PtPdSi2 (P4mm)

PtPdSi2 was modelled from PtNiSi2 (Pmm2; itself made from NiSi by substitution) by replacing Ni by Pd.

How was it computed?
The geometry is from PBEsol (GPAW, 600 eV cutoff) under symmetry constraints. Values from the machine-learned potential SevenNet-l3i5 and PBE (VASP) follow a separate relaxation.

Computing times, on virtual CPUs of a shared server
Method | k-points | One run
PBEsol (GPAW) | 11×11×7 | 66 s on 2 CPUs
PBE (VASP) | 11×11×7 | not given
r2SCAN (VASP) | 11×11×7 | not given
SevenNet-l3i5 | n/a | under 1 s on 1 CPU
One run is the wall time to compute the 4-atom cell from scratch, at fixed geometry with those k-points, plus any analysis of its bands, orbitals and charges, which differs between methods.

The density of states is a broadened average over interpolated bands, and can be 20% or more from the value at the Fermi level itself. The orbitals' densities at the program's own Fermi level add up to more than the PBEsol density of states. Two such values in three are over 10% too low, and some by half. The Fermi velocity is from interpolated bands, which at times puts it 10 to 20% too low.

Where are the atoms?
data_PtPdSi2
_symmetry_space_group_name_H-M 'P4mm'
_symmetry_Int_Tables_number 99
_cell_length_a 3.388
_cell_length_b 3.388
_cell_length_c 4.957
_cell_angle_alpha 90
_cell_angle_beta 90
_cell_angle_gamma 90
loop_
_atom_site_label
_atom_site_fract_x
_atom_site_fract_y
_atom_site_fract_z
Si1 0 0 0.1618
Si2 0.5 0.5 0.8379
Pd1 0.5 0.5 0.3307
Pt1 0 0 0.6696

What does the calculation predict?
Formation energy (eV/atom): PBEsol gives −0.614, SevenNet-l3i5 gives −0.526, PBE gives −0.546
Volume per atom (Å³): PBEsol gives 14.23, SevenNet-l3i5 gives 14.75, PBE gives 14.66
Bulk modulus (GPa): SevenNet-l3i5 gives 176
Density of states at E_F (states/eV per atom): PBEsol gives 0.18, PBE gives 0.20
Mean Fermi velocity (10⁵ m/s): PBEsol gives 7.5, PBE gives 7.2

It has no band gap in PBEsol.

What is known of its stability?
At 0 K, SevenNet-l3i5 finds it unstable, with imaginary vibration in a supercell of 32 atoms (down to 50i cm⁻¹).